Computed properties of Pd2CoNiSn2Si2 (Pm)

Pd2CoNiSn2Si2 was built from PdNiGeSi (Pm; itself made from NiSi by substitution) by making a 1 + 1 superlattice of Ni and Co (001) planes (on the ordered crystal's own axes), then replacing Ge by Sn.

Method
The geometry is from PBEsol (GPAW, 650 eV cutoff) under symmetry constraints. Values from the machine-learned potential MACE-MPA-0 and PBE (VASP) follow a separate relaxation.

Computing times, on virtual CPUs of a shared server
Method | k-points | One run
PBEsol (GPAW) | 10×6×6 | 3.2 min on 8 CPUs
PBE (VASP) | 10×6×6 | not given
LAK (VASP) | 10×6×6 | not given
MACE-MPA-0 | n/a | under 1 s on 1 CPU
One run is the wall time to compute the 8-atom cell from scratch, at fixed geometry with those k-points, plus any analysis of its bands, orbitals and charges, which differs between methods.

A machine-learned potential finds that this structure, once disturbed, distorts and gains at least 5 meV per atom. The density of states is a broadened average over interpolated bands, and can be 20% or more from the value at the Fermi level itself. The properties listed below are for a state with no moment on Co or Ni.

Structure
The crystal is monoclinic (Pm). Its primitive cell in POSCAR format:
Pd2CoNiSn2Si2
1.0
3.5225 0 0
0 5.6186 -0.0502
0 -0.0833 6.3188
Si Co Ni Sn Pd
2 1 1 2 2
Direct
0 0.1844 0.5916
0 0.723 0.8801
0 0.4739 0.3531
0.5 0.0005 0.7924
0.5 0.7999 0.4142
0.5 0.3379 0.0958
0.5 0.4883 0.707
0 0.9921 0.1659

Properties
Property | Method and value
Formation energy (eV/atom) | PBEsol gives −0.353, MACE-MPA-0 gives −0.272, PBE gives −0.284
Volume per atom (Å³) | PBEsol gives 15.63, MACE-MPA-0 gives 16.05, PBE gives 16.32
Bulk modulus (GPa) | MACE-MPA-0 gives 104
Density of states at E_F (states/eV per atom) | PBEsol gives 0.29, PBE gives 0.31

It has no band gap in PBEsol.

Stability
At 0 K, MACE-MPA-0 finds it unstable, with imaginary vibration in a supercell of 64 atoms (down to 52i cm⁻¹).